Orthorhombic ScBP2 from first principles

This crystal was derived from AlBN2 (Amm2; itself made from BN by substitution) by replacing Al by Sc, then replacing N by P.

How was it computed?
PBEsol: plane-wave DFT (VASP), gave the structure
SevenNet-0: machine-learned potential, relaxed for itself

Computing times, on virtual CPUs of a shared server
Method | k-points | One run
PBEsol (VASP) | 2×8×8 | 2.6 min on 4 CPUs
r2SCAN (VASP) | 2×8×8 | 19 min on 4 CPUs
SevenNet-0 | n/a | under 1 s on 1 CPU
One run is the wall time to compute the 16-atom cell from scratch, at fixed geometry with those k-points, plus any analysis of its bands, orbitals and charges, which differs between methods.

A machine-learned potential finds that this structure, once disturbed, distorts and gains at least 146 meV per atom. The density of states is a broadened average over interpolated bands, and can be 20% or more from the value at the Fermi level itself. The formation energy's elemental references include orthorhombic P.

Where are the atoms?
The crystal is orthorhombic (Amm2). Its primitive cell in fractional coordinates:
a, b, c = 16.964, 3.818, 3.818 Å; α, β, γ = 90.39°, 90°, 90°
B 0.5 0.5489 0.5489
B 0.0997 0.0087 0.0087
B 0 0.5033 0.5033
B 0.9003 0.0087 0.0087
P 0.5 0.9091 0.9091
P 0.3939 0.3942 0.3942
P 0.2077 0.8853 0.8853
P 0.0978 0.356 0.356
P 0 0.8458 0.8458
P 0.9022 0.356 0.356
P 0.7923 0.8853 0.8853
P 0.6061 0.3942 0.3942
Sc 0.3576 0.892 0.892
Sc 0.2435 0.3934 0.3934
Sc 0.7565 0.3934 0.3934
Sc 0.6424 0.892 0.892

What does the calculation predict?
Formation energy (eV/atom): PBEsol gives −0.437, SevenNet-0 gives −0.448
Volume per atom (Å³): PBEsol gives 15.46, SevenNet-0 gives 15.61
Density of states within 0.4 eV of E_F (states/eV per atom): PBEsol gives 0.22

It has no band gap in PBEsol, and the states at the Fermi level are mainly Sc d and P p.

What is known of its stability?
At 0 K, SevenNet-0 finds it unstable, with imaginary vibration at the zone centre (down to 427i cm⁻¹).